Relaxed structures: Mg2Cd2SeTe3

One point defect at a time was put into Mg2Cd2SeTe3: Te vacancy (site 3 of 3); Se interstitial. The perfect cell has 32 atoms. Its lattice was held, and the atoms relaxed.

Mg2Cd2SeTe3 (R3m), relaxed in HSE06:
{"group": "R3m", "cell": {"a": 4.533, "c": 44.24}, "sites": [["Cd", "3a", 0, 0, 0.0018], ["Cd", "3a", 0, 0, 0.4963], ["Mg", "3a", 0, 0, 0.2484], ["Mg", "3a", 0, 0, 0.7538], ["Se", "3a", 0, 0, 0.812], ["Te", "3a", 0, 0, 0.0657], ["Te", "3a", 0, 0, 0.3116], ["Te", "3a", 0, 0, 0.5605]]}

Mg2Cd2SeTe3 (R3m), relaxed in PBEsol:
{"group": "R3m", "cell": {"a": 4.499, "c": 43.906}, "sites": [["Cd", "3a", 0, 0, 0.0017], ["Cd", "3a", 0, 0, 0.4962], ["Mg", "3a", 0, 0, 0.2484], ["Mg", "3a", 0, 0, 0.7539], ["Se", "3a", 0, 0, 0.8123], ["Te", "3a", 0, 0, 0.0654], ["Te", "3a", 0, 0, 0.3119], ["Te", "3a", 0, 0, 0.5601]]}

A neutral Te vacancy (site 3 of 3) in Mg2Cd2SeTe3 (R3m), 32-atom cell, relaxed in HSE06:
31
Lattice="4.5326 7.8507 0 -4.5326 7.8507 0 -4.5326 -2.6169 14.7467" pbc="T T T"
Cd -1.804 12.113 0.099
Te -2.433 9.412 0.817
Te 0.043 5.365 0.922
Te 2.323 9.005 0.929
Mg -2.286 9.283 3.549
Mg -2.242 1.378 3.692
Mg -0.072 5.239 3.683
Mg -4.577 5.299 4.122
Te -2.276 6.667 4.637
Te 0.002 2.66 4.689
Te 2.171 6.607 4.683
Te -0.008 10.482 4.676
Cd -2.273 6.585 7.52
Cd -4.546 10.498 7.533
Cd -4.542 2.623 7.556
Cd -6.815 6.56 7.551
Se -2.283 3.964 8.28
Se -4.545 7.875 8.301
Se -0.006 7.858 8.335
Se -2.272 11.792 8.324
Mg -2.238 3.922 10.871
Mg -4.595 7.844 10.896
Mg 0.05 7.801 10.938
Mg -2.277 11.814 10.923
Te -4.52 5.238 11.842
Te -2.264 9.14 11.785
Te -2.267 1.336 11.891
Te -0.008 5.188 11.948
Cd -6.193 0.953 14.475
Cd -4.716 5.435 14.692
Cd -5.046 11.985 14.687

A neutral Te vacancy (site 3 of 3) in Mg2Cd2SeTe3 (R3m), 32-atom cell, relaxed in PBEsol (doubtful: this method may have relaxed the cell to another structure than the given one):
31
Lattice="4.4992 7.7929 0 -4.4992 7.7929 0 -4.4992 -2.5976 14.6354" pbc="T T T"
Cd -0.449 14.523 0.117
Cd -1.798 12.027 0.179
Te -2.465 9.312 0.797
Te 0.079 5.341 0.914
Te 2.295 8.933 0.934
Mg -2.26 9.183 3.537
Mg -0.127 13.083 3.638
Mg -2.275 1.393 3.702
Mg -0.109 5.217 3.684
Te -2.355 6.579 4.574
Te 2.145 6.561 4.627
Te -0.046 10.491 4.618
Te 0 2.635 4.66
Cd -2.273 6.526 7.434
Cd -4.512 2.624 7.477
Cd -0.013 2.63 7.472
Cd -6.748 6.503 7.461
Se -2.261 3.933 8.226
Se -4.514 7.821 8.234
Se 0 7.797 8.248
Se -2.262 11.709 8.262
Mg -2.185 3.891 10.816
Mg -4.545 7.785 10.823
Mg -4.403 -0.082 10.866
Mg -2.259 11.724 10.857
Te -2.208 9.055 11.697
Te -4.469 5.191 11.768
Te -2.215 1.331 11.9
Te 0.012 5.126 11.989
Cd -6.063 0.912 14.352
Cd -4.692 5.409 14.575

A neutral Te vacancy (site 3 of 3) in Mg2Cd2SeTe3 (R3m), 32-atom cell, relaxed in r2SCAN:
31
Lattice="4.5317 7.8491 0 -4.5317 7.8491 0 -4.5317 -2.6164 14.7306" pbc="T T T"
Cd -1.78 12.118 0.107
Te -2.444 9.411 0.808
Te 0.051 5.366 0.915
Te 2.324 8.996 0.927
Mg -2.288 9.278 3.544
Mg -2.244 1.379 3.692
Mg -0.072 5.24 3.679
Mg -4.578 5.297 4.093
Te -2.278 6.665 4.629
Te 0.002 2.66 4.685
Te 2.17 6.606 4.676
Te -0.013 10.481 4.668
Cd -4.543 2.621 7.55
Cd -0.015 2.647 7.527
Cd -6.812 6.556 7.543
Cd -2.275 6.584 7.512
Se -2.284 3.964 8.271
Se -4.546 7.874 8.292
Se -0.006 7.854 8.328
Se -2.274 11.788 8.316
Mg -2.238 3.922 10.86
Mg -4.598 7.845 10.884
Mg 0.047 7.799 10.932
Mg -2.28 11.812 10.913
Te -4.52 5.237 11.823
Te -2.268 9.14 11.771
Te -2.268 1.339 11.885
Te -0.009 5.187 11.945
Cd -6.181 0.946 14.458
Cd -4.721 5.438 14.671
Cd -5.027 11.976 14.687

A neutral Se interstitial in Mg2Cd2SeTe3 (R3m), 32-atom cell, relaxed in HSE06:
33
Lattice="4.5326 7.8507 0 -4.5326 7.8507 0 -4.5326 -2.6169 14.7467" pbc="T T T"
Cd -2.268 3.993 0.366
Te -2.268 9.12 1.025
Te 0.078 5.254 1.065
Te 2.264 9.094 1.098
Te -0.082 13.105 1.065
Mg -4.53 5.153 3.844
Mg -0.006 5.153 3.844
Mg -2.268 9.079 3.82
Mg -2.268 1.233 3.854
Te 2.264 6.465 4.681
Te 0.002 2.532 4.759
Te -2.268 6.465 4.761
Te -0.005 10.383 4.759
Cd -6.801 6.532 7.463
Cd -4.516 2.475 7.601
Cd -2.268 6.463 7.601
Cd -4.553 10.326 7.601
Se -2.268 11.76 8.174
Se -2.268 3.82 8.354
Se -4.576 7.704 8.368
Se 0.04 7.704 8.368
Te -2.268 9.598 10.611
Mg -6.801 4.436 10.714
Mg -2.268 3.787 10.913
Mg -4.431 7.806 10.998
Mg -0.105 7.806 10.998
Te -2.268 1.183 11.884
Te -4.48 5.17 11.895
Te -0.057 5.17 11.895
Se -2.268 8.129 12.726
Cd -4.532 5.24 14.718
Cd -0.005 5.24 14.718
Cd -6.801 9.095 14.694

A neutral Se interstitial in Mg2Cd2SeTe3 (R3m), 32-atom cell, relaxed in PBEsol:
33
Lattice="4.4992 7.7929 0 -4.4992 7.7929 0 -4.4992 -2.5976 14.6354" pbc="T T T"
Cd -2.251 4.032 0.34
Te -2.251 9.06 1.011
Te 2.248 9.079 1.049
Te 0.093 5.238 1.055
Te -0.097 13.031 1.055
Mg -2.251 1.216 3.802
Mg -4.49 5.09 3.825
Mg -0.013 5.09 3.825
Mg -2.251 8.992 3.796
Te 2.248 6.405 4.642
Te 0 2.488 4.746
Te -0.004 10.281 4.746
Te -2.251 6.401 4.755
Cd -6.751 6.491 7.399
Cd -4.48 2.429 7.563
Cd -2.251 6.405 7.567
Cd -4.522 10.222 7.563
Se -2.251 11.662 8.061
Se -2.251 3.775 8.277
Se -4.543 7.626 8.318
Se 0.04 7.626 8.318
Te -2.251 9.574 10.46
Mg -6.751 4.473 10.592
Mg -2.251 3.73 10.829
Mg -4.371 7.751 10.943
Mg -0.132 7.751 10.943
Te -2.251 1.145 11.805
Te -4.434 5.12 11.821
Te -0.068 5.12 11.821
Se -2.251 8.099 12.626
Cd -4.494 5.22 14.61
Cd -0.009 5.22 14.61
Cd -6.751 9.033 14.582

A neutral Se interstitial in Mg2Cd2SeTe3 (R3m), 32-atom cell, relaxed in r2SCAN:
33
Lattice="4.5317 7.8491 0 -4.5317 7.8491 0 -4.5317 -2.6164 14.7306" pbc="T T T"
Cd -2.268 4.004 0.373
Te -2.268 9.117 1.025
Te 0.084 5.257 1.064
Te 2.264 9.098 1.1
Te -0.087 13.106 1.064
Mg -4.529 5.146 3.843
Mg -0.007 5.146 3.843
Mg -2.268 9.07 3.82
Mg -2.268 1.232 3.856
Te 2.264 6.461 4.672
Te 0.003 2.526 4.759
Te -2.268 6.457 4.761
Te -0.007 10.375 4.759
Cd -6.799 6.541 7.451
Cd -4.516 2.464 7.6
Cd -2.268 6.453 7.6
Cd -4.551 10.313 7.6
Se -2.268 11.764 8.144
Se -2.268 3.81 8.346
Se -4.576 7.692 8.364
Se 0.04 7.692 8.364
Te -2.268 9.62 10.581
Mg -6.799 4.459 10.681
Mg -2.268 3.778 10.902
Mg -4.413 7.808 10.997
Mg -0.122 7.808 10.997
Te -2.268 1.173 11.863
Te -4.477 5.165 11.877
Te -0.058 5.165 11.877
Se -2.268 8.147 12.714
Cd -4.528 5.244 14.697
Cd -0.007 5.244 14.697
Cd -6.799 9.09 14.67
